Relaxed structures: Mg2HgZnTe4

In Mg2HgZnTe4, one Zn atom in 4 was replaced by Ga, Cd or In. All runs used one cell of 32 atoms, in which the atoms and the lattice relaxed.

Mg2HgZnTe4 (P-4m2), relaxed in PBEsol:
{"group": "P-4m2", "cell": {"a": 4.518, "c": 12.653}, "sites": [["Hg", "1c", 0.5, 0.5, 0.5], ["Mg", "2e", 0, 0, 0.2411], ["Te", "2g", 0, 0.5, 0.1125], ["Te", "2g", 0, 0.5, 0.632], ["Zn", "1b", 0.5, 0.5, 0]]}

Mg2HgZnTe4 (P-4m2), relaxed in r2SCAN+D3(BJ)-ATM:
{"group": "P-4m2", "cell": {"a": 4.521, "c": 12.695}, "sites": [["Hg", "1c", 0.5, 0.5, 0.5], ["Mg", "2e", 0, 0, 0.2408], ["Te", "2g", 0, 0.5, 0.1134], ["Te", "2g", 0, 0.5, 0.6333], ["Zn", "1b", 0.5, 0.5, 0]]}

Ga substituting for Zn in Mg2HgZnTe4 (P-4m2), 1 in 4, spin-polarized, relaxed in r2SCAN:
{"group": "I-4m2", "cell": {"a": 9.153, "c": 25.412}, "sites": [["Ga", "2a", 0, 0, 0], ["Hg", "2c", 0, 0.5, 0.25], ["Hg", "2d", 0, 0.5, 0.75], ["Hg", "4e", 0, 0, 0.249], ["Mg", "16j", 0.2477, 0.2484, 0.3789], ["Te", "8i", 0, 0.249, 0.6843], ["Te", "8i", 0, 0.2497, 0.4434], ["Te", "8i", 0, 0.2511, 0.1828], ["Te", "8i", 0, 0.2586, 0.9417], ["Zn", "2b", 0, 0, 0.5], ["Zn", "4f", 0, 0.5, 0.0004]]}

Ga substituting for Zn in Mg2HgZnTe4 (P-4m2), 1 in 4, spin-polarized, relaxed in PBEsol:
{"group": "I-4m2", "cell": {"a": 9.105, "c": 25.188}, "sites": [["Ga", "2a", 0, 0, 0], ["Hg", "2c", 0, 0.5, 0.25], ["Hg", "2d", 0, 0.5, 0.75], ["Hg", "4e", 0, 0, 0.2493], ["Mg", "16j", 0.2476, 0.2488, 0.3788], ["Te", "8i", 0, 0.2494, 0.6847], ["Te", "8i", 0, 0.2498, 0.4438], ["Te", "8i", 0, 0.2509, 0.1835], ["Te", "8i", 0, 0.2579, 0.9422], ["Zn", "2b", 0, 0, 0.5], ["Zn", "4f", 0, 0.5, 0.0005]]}

Ga substituting for Zn in Mg2HgZnTe4 (P-4m2), 1 in 4, spin-polarized, relaxed in r2SCAN+D3(BJ)-ATM:
{"group": "I-4m2", "cell": {"a": 9.113, "c": 25.254}, "sites": [["Ga", "2a", 0, 0, 0], ["Hg", "2c", 0, 0.5, 0.25], ["Hg", "2d", 0, 0.5, 0.75], ["Hg", "4e", 0, 0, 0.2488], ["Mg", "16j", 0.2478, 0.2482, 0.379], ["Te", "8i", 0, 0.2489, 0.6843], ["Te", "8i", 0, 0.2497, 0.4434], ["Te", "8i", 0, 0.2513, 0.1826], ["Te", "8i", 0, 0.2587, 0.9417], ["Zn", "2b", 0, 0, 0.5], ["Zn", "4f", 0, 0.5, 0.0004]]}

Cd substituting for Zn in Mg2HgZnTe4 (P-4m2), 1 in 4, relaxed in r2SCAN:
{"group": "I-4m2", "cell": {"a": 9.138, "c": 25.532}, "sites": [["Cd", "2a", 0, 0, 0], ["Hg", "2c", 0, 0.5, 0.25], ["Hg", "2d", 0, 0.5, 0.75], ["Hg", "4e", 0, 0, 0.2472], ["Mg", "16j", 0.2466, 0.247, 0.3785], ["Te", "8i", 0, 0.2469, 0.6853], ["Te", "8i", 0, 0.2501, 0.4436], ["Te", "8i", 0, 0.2522, 0.1825], ["Te", "8i", 0, 0.2614, 0.9395], ["Zn", "2b", 0, 0, 0.5], ["Zn", "4f", 0, 0.5, 0.5004]]}

Cd substituting for Zn in Mg2HgZnTe4 (P-4m2), 1 in 4, relaxed in PBEsol:
{"group": "I-4m2", "cell": {"a": 9.087, "c": 25.314}, "sites": [["Cd", "2a", 0, 0, 0], ["Hg", "2c", 0, 0.5, 0.25], ["Hg", "2d", 0, 0.5, 0.75], ["Hg", "4e", 0, 0, 0.2473], ["Mg", "16j", 0.2464, 0.2471, 0.3785], ["Te", "8i", 0, 0.2471, 0.6858], ["Te", "8i", 0, 0.2502, 0.4441], ["Te", "8i", 0, 0.2522, 0.1831], ["Te", "8i", 0, 0.2611, 0.9399], ["Zn", "2b", 0, 0, 0.5], ["Zn", "4f", 0, 0.5, 0.5004]]}

Cd substituting for Zn in Mg2HgZnTe4 (P-4m2), 1 in 4, relaxed in r2SCAN+D3(BJ)-ATM:
{"group": "I-4m2", "cell": {"a": 9.096, "c": 25.393}, "sites": [["Cd", "2a", 0, 0, 0], ["Hg", "2c", 0, 0.5, 0.25], ["Hg", "2d", 0, 0.5, 0.75], ["Hg", "4e", 0, 0, 0.247], ["Mg", "16j", 0.2465, 0.2469, 0.3785], ["Te", "8i", 0, 0.2468, 0.6853], ["Te", "8i", 0, 0.2501, 0.4436], ["Te", "8i", 0, 0.2523, 0.1824], ["Te", "8i", 0, 0.2615, 0.9394], ["Zn", "2b", 0, 0, 0.5], ["Zn", "4f", 0, 0.5, 0.5003]]}

In substituting for Zn in Mg2HgZnTe4 (P-4m2), 1 in 4, relaxed in r2SCAN:
{"group": "I-4m2", "cell": {"a": 9.182, "c": 25.533}, "sites": [["Hg", "2c", 0, 0.5, 0.25], ["Hg", "2d", 0, 0.5, 0.75], ["Hg", "4e", 0, 0, 0.2473], ["In", "2a", 0, 0, 0], ["Mg", "16j", 0.2446, 0.247, 0.3777], ["Te", "8i", 0, 0.2465, 0.6851], ["Te", "8i", 0, 0.2492, 0.4434], ["Te", "8i", 0, 0.2512, 0.1821], ["Te", "8i", 0, 0.2666, 0.9389], ["Zn", "2b", 0, 0, 0.5], ["Zn", "4f", 0, 0.5, 0.0018]]}

In substituting for Zn in Mg2HgZnTe4 (P-4m2), 1 in 4, relaxed in PBEsol:
{"group": "I-4m2", "cell": {"a": 9.127, "c": 25.34}, "sites": [["Hg", "2c", 0, 0.5, 0.25], ["Hg", "2d", 0, 0.5, 0.75], ["Hg", "4e", 0, 0, 0.2476], ["In", "2a", 0, 0, 0], ["Mg", "16j", 0.2442, 0.2474, 0.3776], ["Te", "8i", 0, 0.2469, 0.6856], ["Te", "8i", 0, 0.249, 0.4438], ["Te", "8i", 0, 0.2512, 0.1829], ["Te", "8i", 0, 0.2668, 0.9392], ["Zn", "2b", 0, 0, 0.5], ["Zn", "4f", 0, 0.5, 0.0022]]}

In substituting for Zn in Mg2HgZnTe4 (P-4m2), 1 in 4, relaxed in r2SCAN+D3(BJ)-ATM:
{"group": "I-4m2", "cell": {"a": 9.141, "c": 25.39}, "sites": [["Hg", "2c", 0, 0.5, 0.25], ["Hg", "2d", 0, 0.5, 0.75], ["Hg", "4e", 0, 0, 0.2472], ["In", "2a", 0, 0, 0], ["Mg", "16j", 0.2446, 0.247, 0.3778], ["Te", "8i", 0, 0.2465, 0.6851], ["Te", "8i", 0, 0.2491, 0.4434], ["Te", "8i", 0, 0.2513, 0.182], ["Te", "8i", 0, 0.2667, 0.9389], ["Zn", "2b", 0, 0, 0.5], ["Zn", "4f", 0, 0.5, 0.002]]}
